Relaxed structures: MoSeTe

In MoSeTe, every Mo atom was replaced by Hf or W. Each began in the structure of MoSeTe, and the atoms and the lattice relaxed within its symmetry.

MoSeTe (P-6m2), relaxed in PBE+D3(BJ) (GPAW):
{"group": "P-6m2", "cell": {"a": 3.378, "c": 13.176}, "sites": [["Mo", "1a", 0, 0, 0], ["Mo", "1d", "1/3", "2/3", 0.5], ["Se", "2g", 0, 0, 0.3755], ["Te", "2h", "1/3", "2/3", 0.141]]}

HfSeTe (P-6m2), held on the lattice of MoSeTe, relaxed in PBE+D3(BJ) (GPAW):
{"group": "P-6m2", "cell": {"a": 3.378, "c": 13.179}, "sites": [["Hf", "1a", 0, 0, 0], ["Hf", "1d", "1/3", "2/3", 0.5], ["Se", "2g", 0, 0, 0.3678], ["Te", "2h", "1/3", "2/3", 0.1592]]}
